Relaxed structures: In2AuCoSb2

Films of In2AuCoSb2 with (11-20) faces were cut to different thicknesses. Each has the bulk's composition, and bare surfaces. Indices refer to the conventional cell of the ordered crystal (R-3m). The in-plane lattice was held at the bulk's, and all atoms relaxed.

In2AuCoSb2 (R-3m), relaxed in PBEsol:
{"group": "R-3m", "cell": {"a": 4.448, "c": 22.961}, "sites": [["Au", "3a", 0, 0, 0], ["Co", "3b", 0, 0, 0.5], ["In", "6c", 0, 0, 0.1339], ["Sb", "6c", 0, 0, 0.3904]]}

In2AuCoSb2 (R-3m), relaxed in r2SCAN+rVV10:
{"group": "R-3m", "cell": {"a": 4.444, "c": 23.169}, "sites": [["Au", "3a", 0, 0, 0], ["Co", "3b", 0, 0, 0.5], ["In", "6c", 0, 0, 0.1336], ["Sb", "6c", 0, 0, 0.3915]]}

The (11-20) surface of In2AuCoSb2 (R-3m), 4.4 Å film, relaxed in r2SCAN:
12
Lattice="8.1797 0.0244 0 -2.4608 7.3343 0 0 0 15.2239" pbc="T T F"
Sb 6.408 0.91 6.129
Sb -0.689 6.449 6.129
Co 4.09 0.012 6.74
In 4.271 2.702 6.692
In 1.447 4.657 6.692
Au -1.23 3.667 6.958
Au 0 0 8.266
In 2.678 0.99 8.532
Co 2.859 3.679 8.484
In 3.041 6.369 8.532
Sb 0.541 2.781 9.095
Sb 5.177 4.577 9.095

The (11-20) surface of In2AuCoSb2 (R-3m), 4.4 Å film, relaxed in PBEsol:
12
Lattice="8.073 0 0 -2.4505 7.3037 0 0 0 15.2239" pbc="T T F"
Sb 6.369 0.887 6.188
Sb -0.746 6.417 6.188
In 4.173 2.666 6.642
In 1.449 4.637 6.642
Co 4.036 0 6.754
Au -1.225 3.652 6.898
Au 0 0 8.326
Co 2.811 3.652 8.47
In 2.674 0.986 8.582
In 2.948 6.318 8.582
Sb 0.479 2.765 9.036
Sb 5.144 4.538 9.036

The (11-20) surface of In2AuCoSb2 (R-3m), 4.4 Å film, relaxed in r2SCAN+rVV10:
12
Lattice="8.138 0.0239 0 -2.4486 7.298 0 0 0 15.2239" pbc="T T F"
Sb 6.389 0.906 6.139
Sb -0.7 6.416 6.139
Co 4.069 0.012 6.732
In 4.237 2.693 6.68
In 1.452 4.628 6.68
Au -1.224 3.649 6.944
Au 0 0 8.28
In 2.676 0.979 8.544
Co 2.845 3.661 8.492
In 3.013 6.342 8.544
Sb 0.525 2.767 9.085
Sb 5.165 4.555 9.085

The (11-20) surface of In2AuCoSb2 (R-3m), 6.7 Å film, relaxed in r2SCAN:
18
Lattice="8.1797 0.0244 0 -2.4608 7.3343 0 0 0 17.4478" pbc="T T F"
Sb 6.349 0.944 6.159
Sb -0.63 6.415 6.159
Co 4.09 0.012 6.616
In 4.032 2.623 6.671
Au -1.23 3.667 6.741
In 1.687 4.735 6.671
Au 0 0 8.724
In 2.742 0.727 8.724
Sb 0.479 2.738 8.724
Co 2.859 3.679 8.724
Sb 5.239 4.621 8.724
In 2.977 6.631 8.724
Au -1.23 3.667 10.707
Co 4.09 0.012 10.832
In 4.032 2.623 10.776
In 1.687 4.735 10.776
Sb 6.349 0.944 11.289
Sb -0.63 6.415 11.289

The (11-20) surface of In2AuCoSb2 (R-3m), 6.7 Å film, relaxed in PBEsol:
18
Lattice="8.073 0 0 -2.4505 7.3037 0 0 0 17.4478" pbc="T T F"
Sb 6.345 0.885 6.277
Sb -0.723 6.419 6.277
Co 4.036 0 6.618
In 3.976 2.611 6.617
In 1.646 4.692 6.617
Au -1.225 3.652 6.722
Au 0 0 8.724
In 2.754 0.791 8.724
Sb 0.447 2.744 8.724
Co 2.811 3.652 8.724
Sb 5.176 4.559 8.724
In 2.869 6.513 8.724
Au -1.225 3.652 10.726
Co 4.036 0 10.83
In 3.976 2.611 10.831
In 1.646 4.692 10.831
Sb 6.345 0.885 11.171
Sb -0.723 6.419 11.171

The (11-20) surface of In2AuCoSb2 (R-3m), 6.7 Å film, relaxed in r2SCAN+rVV10:
18
Lattice="8.138 0.0239 0 -2.4486 7.298 0 0 0 17.4478" pbc="T T F"
Sb 6.344 0.923 6.199
Sb -0.655 6.399 6.199
Co 4.069 0.012 6.618
In 4.012 2.62 6.648
In 1.677 4.701 6.648
Au -1.224 3.649 6.741
Au 0 0 8.724
In 2.746 0.752 8.724
Sb 0.476 2.735 8.724
Co 2.845 3.661 8.724
Sb 5.213 4.587 8.724
In 2.943 6.57 8.724
Au -1.224 3.649 10.707
Co 4.069 0.012 10.83
In 4.012 2.62 10.799
In 1.677 4.701 10.799
Sb 6.344 0.923 11.249
Sb -0.655 6.399 11.249

The (11-20) surface of In2AuCoSb2 (R-3m), 8.9 Å film, relaxed in r2SCAN:
24
Lattice="8.1797 0.0244 0 -2.4608 7.3343 0 0 0 19.6716" pbc="T T F"
Sb 6.4 0.906 6.313
Sb -0.681 6.452 6.313
In 4.014 2.659 6.525
In 1.705 4.7 6.525
Co 4.09 0.012 6.65
Au -1.23 3.667 6.71
Au 0 0 8.646
In 2.884 0.939 8.745
Sb 0.492 2.825 8.733
Co 2.859 3.679 8.711
Sb 5.227 4.534 8.733
In 2.835 6.42 8.745
Sb 6.457 0.867 10.939
In 4.065 2.753 10.926
In 1.654 4.606 10.926
Sb -0.738 6.492 10.939
Co 4.09 0.012 10.96
Au -1.23 3.667 11.025
Au 0 0 12.962
Co 2.859 3.679 13.022
In 2.935 1.033 13.147
In 2.784 6.326 13.147
Sb 0.549 2.785 13.358
Sb 5.17 4.574 13.358

The (11-20) surface of In2AuCoSb2 (R-3m), 8.9 Å film, relaxed in PBEsol:
24
Lattice="8.073 0 0 -2.4505 7.3037 0 0 0 19.6716" pbc="T T F"
Sb 6.367 0.868 6.369
Sb -0.745 6.436 6.369
In 3.962 2.635 6.517
In 1.66 4.669 6.517
Co 4.036 0 6.661
Au -1.225 3.652 6.703
Au 0 0 8.664
In 2.864 0.945 8.75
Sb 0.445 2.808 8.746
Co 2.811 3.652 8.71
Sb 5.177 4.496 8.746
In 2.758 6.358 8.75
Sb 6.402 0.844 10.925
In 3.983 2.707 10.922
In 1.639 4.597 10.922
Sb -0.78 6.46 10.925
Co 4.036 0 10.961
Au -1.225 3.652 11.007
Au 0 0 12.969
Co 2.811 3.652 13.011
In 2.885 1.017 13.155
In 2.737 6.287 13.155
Sb 0.48 2.784 13.303
Sb 5.142 4.52 13.303

The (11-20) surface of In2AuCoSb2 (R-3m), 8.9 Å film, relaxed in r2SCAN+rVV10:
24
Lattice="8.138 0.0239 0 -2.4486 7.298 0 0 0 19.6716" pbc="T T F"
Sb 6.386 0.893 6.332
Sb -0.696 6.429 6.332
In 4.001 2.655 6.526
In 1.689 4.667 6.526
Co 4.069 0.012 6.652
Au -1.224 3.649 6.719
Au 0 0 8.655
In 2.877 0.942 8.743
Sb 0.484 2.814 8.744
Co 2.845 3.661 8.72
Sb 5.205 4.508 8.744
In 2.812 6.38 8.743
Sb 6.43 0.859 10.927
In 4.037 2.731 10.928
In 1.653 4.591 10.928
Sb -0.74 6.463 10.927
Co 4.069 0.012 10.952
Au -1.224 3.649 11.016
Au 0 0 12.952
Co 2.845 3.661 13.019
In 2.913 1.018 13.145
In 2.776 6.304 13.145
Sb 0.528 2.78 13.339
Sb 5.161 4.542 13.339
